Tetragonal Ba2AlNbO6 from first principles

Ba2AlNbO6 was derived from Pb2InTaO6 (P4/mmm; itself made from PbTiO3 by substitution) by replacing Pb by Ca, then replacing In by Al, then replacing Ca by Ba, then replacing Ta by Nb.

Method
PBE: plane-wave DFT (VASP), gave the structure
G0W0@PBE: many-body GW (VASP), at the PBE geometry
MACE-MPA-0: machine-learned potential, relaxed for itself

Computing times, on virtual CPUs of a shared Intel Xeon (Granite Rapids) server
Method | k-points | One run
PBE (VASP) | 7×7×3 | not given
r2SCAN+D3(BJ)-ATM (our DFT code) | 7×7×3 | 21 s on 1 CPU
G0W0@PBE (VASP) | 3×3×2 | not given
MACE-MPA-0 | n/a | under 1 s on 1 CPU
One run is the wall time to compute the 10-atom cell from scratch, at fixed geometry with those k-points, plus any analysis of its bands, orbitals and charges, which differs between methods.

The G0W0@PBE k-mesh misses a band edge, which was reached by a step of 0.30 eV along the PBE bands.

Properties
Property | PBE | G0W0@PBE | MACE-MPA-0
Band gap (eV) | 0.32 | 1.85 | n/a
Formation energy (eV/atom) | −2.880 | n/a | −2.963
Volume per atom (Å³) | 13.25 | n/a | 13.42
Bulk modulus (GPa) | 151 | n/a | 144
Shear modulus (GPa) | 100 | n/a | 92
Debye temperature from elasticity (K) | 562 | n/a | 541

In PBE the gap is indirect; the valence edge is mainly O p; the conduction edge is mainly Nb d.

Stability
At 0 K, PBE finds it unstable, with imaginary vibration at the zone centre (down to 92i cm⁻¹), though r2SCAN+D3(BJ)-ATM in our DFT code finds no imaginary vibration at the zone centre.

Structure
data_Ba2AlNbO6
_symmetry_space_group_name_H-M 'P4/mmm'
_symmetry_Int_Tables_number 123
_cell_length_a 4.043
_cell_length_b 4.043
_cell_length_c 8.103
_cell_angle_alpha 90
_cell_angle_beta 90
_cell_angle_gamma 90
loop_
_atom_site_label
_atom_site_fract_x
_atom_site_fract_y
_atom_site_fract_z
O1 0 0.5 0
O2 0.5 0.5 0.2554
O3 0 0.5 0.5
Al1 0.5 0.5 0
Nb1 0.5 0.5 0.5
Ba1 0 0 0.2271

Nb has 6 O at 1.98 to 2.02 Å; Al has 6 O at 2.02 to 2.07 Å.